Crystal record: Sc5Al3N8 (Pm)

The starting structure is that of ScN (Fm-3m), with 3/8 of the Sc replaced by Al in one ordered arrangement.

The geometry is from PBE (VASP, 520 eV cutoff) under symmetry constraints. Single-point runs followed with TPSS (Quantum ESPRESSO) and all-electron LDA (VWN) (FLEUR). Values from the machine-learned potential PET-OMat-S follow a separate relaxation.

Computing times, on virtual CPUs of a shared server
Method | k-points | One run
PBE (VASP) | 5×9×3 | not given
LDA (VWN) (FLEUR) | 5×9×3 | 14 min on 8 CPUs
TPSS (Quantum ESPRESSO) | 5×9×3 | not given
PET-OMat-S | n/a | under 1 s on 1 CPU
One run is the wall time to compute the 16-atom cell from scratch, at fixed geometry with those k-points, plus any analysis of its bands, orbitals and charges, which differs between methods.

The crystal is monoclinic (Pm). Its primitive cell in extended XYZ format, in Å:
16
Lattice="5.3604 0 0 0 3.0896 0 -1.7594 0 10.0627" pbc="T T T"
N 1.805 0 8.78
N -0.868 1.545 8.777
N 0.902 1.545 6.139
N 3.61 0 6.116
N 0.085 0 3.825
N 2.612 1.545 3.864
N 4.503 1.545 1.348
N 1.739 0 1.384
Al 1.776 0 4.969
Al -0.837 1.545 5.034
Al 0.901 1.545 2.558
Sc -0.002 0 0.034
Sc 2.673 1.545 0.054
Sc 2.7 1.545 7.442
Sc 0.026 0 7.472
Sc 3.583 0 2.642

Sc has 6 N at 2.20 to 2.24 Å; Al has 6 N at 2.04 to 2.24 Å.

Property | Method and value
Band gap (eV) | PBE gives 0.46, TPSS gives 0.55, LDA (VWN) gives 0.36
Formation energy (eV/atom) | PBE gives −1.573, PET-OMat-S gives −1.629
Volume per atom (Å³) | PBE gives 10.42, PET-OMat-S gives 10.41
Bulk modulus (GPa) | PET-OMat-S gives 207
Harmonic-mean hole mass (m_e) | PBE gives 0.43, TPSS gives 0.44, LDA (VWN) gives 0.43

In PBE the gap is direct; the valence edge is mainly N p; the conduction edge is mainly Sc d.

At 0 K, PET-OMat-S finds no imaginary vibration in a supercell of 64 atoms.